Relaxed structures: ZrN

Films of ZrN with (10-10) faces were cut to different thicknesses. Each has the bulk's composition, and bare surfaces. The in-plane lattice was held at the bulk's, and all atoms relaxed.

ZrN (P63/mmc), relaxed in LDA (Quantum ESPRESSO):
{"group": "P6_3/mmc", "cell": {"a": 3.144, "c": 5.407}, "sites": [["N", "2a", 0, 0, 0], ["Zr", "2c", "1/3", "2/3", 0.25]]}

The (10-10) surface of ZrN (P63/mmc), 5.5 Å film, relaxed in LDA (Quantum ESPRESSO):
8
Lattice="3.1438 0 0 0 5.4066 0 0 0 17.5428" pbc="T T F"
Zr 0 1.352 6.756
N 1.572 0.019 7.396
N 1.572 2.684 7.396
Zr 0 4.055 8.184
Zr 1.572 1.352 9.359
N 0 2.723 10.147
N 0 5.387 10.147
Zr 1.572 4.055 10.787

The (10-10) surface of ZrN (P63/mmc), 8.2 Å film, relaxed in LDA (Quantum ESPRESSO):
12
Lattice="3.1438 0 0 0 5.4066 0 0 0 20.2685" pbc="T T F"
Zr 0 1.352 6.719
N 1.572 0.009 7.4
N 1.572 2.694 7.4
Zr 0 4.055 8.22
Zr 1.572 1.352 9.269
N 0 0 10.134
N 0 2.703 10.134
Zr 1.572 4.055 11
Zr 0 1.352 12.048
N 1.572 2.712 12.868
N 1.572 5.398 12.868
Zr 0 4.055 13.549

The (10-10) surface of ZrN (P63/mmc), 10.9 Å film, relaxed in LDA (Quantum ESPRESSO):
16
Lattice="3.1438 0 0 0 5.4066 0 0 0 22.9942" pbc="T T F"
Zr 0 1.352 6.72
N 1.572 0.008 7.402
N 1.572 2.695 7.402
Zr 0 4.055 8.227
Zr 1.572 1.352 9.262
N 0 2.714 10.139
N 0 5.396 10.139
Zr 1.572 4.055 11.018
Zr 0 1.352 11.976
N 1.572 0.011 12.855
N 1.572 2.693 12.855
Zr 0 4.055 13.732
Zr 1.572 1.352 14.767
N 0 2.712 15.592
N 0 5.398 15.592
Zr 1.572 4.055 16.274
